Computed properties of TaNb3Mo4 (Pmm2)

This crystal was derived from TaW3Mo4 (Pmm2; itself made from W by substitution) by replacing W by Nb.

We optimised the atoms and lattice with plane-wave r2SCAN in our DFT code, keeping the symmetry. For comparison we relaxed it with the hybrid HSE06 (our DFT code).

Computing times, on virtual CPUs of a shared AMD EPYC server
Method | k-points | One run
r2SCAN (our DFT code) | 8×8×8 | 2.4 min on 1 CPU
r2SCAN+D3(BJ)-ATM (our DFT code) | 8×8×8 | 88 s on 1 CPU
HSE06 (our DFT code) | 7×7×7 | 60 s on 8 CPUs
HSEsol (our DFT code) | 7×7×7 | 56 s on 8 CPUs
One run is the wall time to compute the 8-atom cell from scratch, at fixed geometry with those k-points, plus any analysis of its bands, orbitals and charges, which differs between methods.

The resistivity is only the part that phonons cause in a perfect, ordered crystal, by the Boltzmann equation with harmonic phonons and no thermal expansion. In tests, half of 74 compounds measured 1.1 to 2 times r2SCAN's value, or 1.2 to 2.1 times PBEsol's, in part from their defects. A quarter measured more, carbides often several times as much, and a few about a third less than was computed. Spin-orbit coupling is left out, and can matter with Ta: in tests with Ta, W, Re, Ir and Pt, leaving it out put the resistivity 4 to 36% low. With a mean free path under about 3 nm a real metal's resistivity begins to saturate. That is left out, and may be why PBEsol puts titanium's and vanadium's about 25% high. Vanadium's is 60% high in r2SCAN, which makes its coupling too strong. The mean over directions is the inverse of the mean conductivity, and is near a polycrystal's value. HSE06 tends to make a metal's bands too wide and its moments too large, so a GGA is often nearer to measurement.

Property | Method and value
Formation energy (eV/atom) | r2SCAN gives 0.059, HSE06 gives 0.073
Volume per atom (Å³) | r2SCAN gives 17.04, HSE06 gives 16.82
Resistivity from phonons at 300 K (mean over directions), in μΩ cm | r2SCAN gives 65.4

It has no band gap in r2SCAN, and the states at the Fermi level are mainly Mo d and Nb d. It has none in HSE06 or HSEsol either. VdW-DF2 in the program VASP disagrees on the volume per atom, giving 18.24 Å³.

At 0 K, r2SCAN finds no imaginary vibration in a supercell of 64 atoms. In r2SCAN it is unstable against its elements.

The crystal is orthorhombic (Pmm2). Its primitive cell in POSCAR format:
TaNb3Mo4
1.0
5.1103 0 0
0 5.1248 0
0 0 5.2041
Mo Ta Nb
4 1 3
Direct
0.2503 0 0.501
0.7497 0 0.501
0 0 0.0002
0.5 0.5 0.5
0 0.5 0.7476
0 0.5 0.2515
0.5 0.7525 0.9993
0.5 0.2475 0.9993